TiSiS4 (Cmmm)

TiSiS4 was built from SnGeO4 (Cmmm; itself made from SnO2 by substitution) by replacing Ge by Hf, then replacing O by S, then replacing Sn by Ti, then replacing Hf by Si.

VASP relaxed the cell in PBEsol, with PBE PAW potentials (Si, S, Ti_sv), a 450 eV cutoff, Gaussian smearing of 0.1 eV. That geometry also served for LAK (VASP). A copy was also relaxed with the machine-learned potential PET-OMAD-S.

Computing times, on virtual CPUs of a shared server
Method | k-points | One run
PBEsol (VASP) | 6×6×10 | 94 s on 1 CPU
LAK (VASP) | 6×6×10 | 4.3 min on 1 CPU
PET-OMAD-S | n/a | under 1 s on 1 CPU
One run is the wall time to compute the 6-atom cell from scratch, at fixed geometry with those k-points, plus any analysis of its bands, orbitals and charges, which differs between methods.

A machine-learned potential finds that this structure, once disturbed, distorts and gains at least 24 meV per atom. The density of states is a broadened average over interpolated bands, and can be 20% or more from the value at the Fermi level itself. The formation energy's elemental references include the S8 molecule.

The crystal is orthorhombic, Cmmm (No. 65), with a = 7.935 Å, b = 8.064 Å, c = 3.336 Å. Its sites are S 4j (0, 0.205, 1/2), 4g (0.311, 0, 0); Si 2c (0, 1/2, 1/2); Ti 2a (0, 0, 0).

Formation energy (eV/atom): PBEsol gives −0.844, PET-OMAD-S gives −0.848
Volume per atom (Å³): PBEsol gives 17.79, PET-OMAD-S gives 17.83
Density of states within 0.4 eV of E_F (states/eV per atom): PBEsol gives 0.18, LAK gives 0.12

It has no band gap in PBEsol, and the states at the Fermi level are mainly S p and Ti d.

At 0 K, PET-OMAD-S finds it unstable, with imaginary vibration at the zone centre (down to 33i cm⁻¹).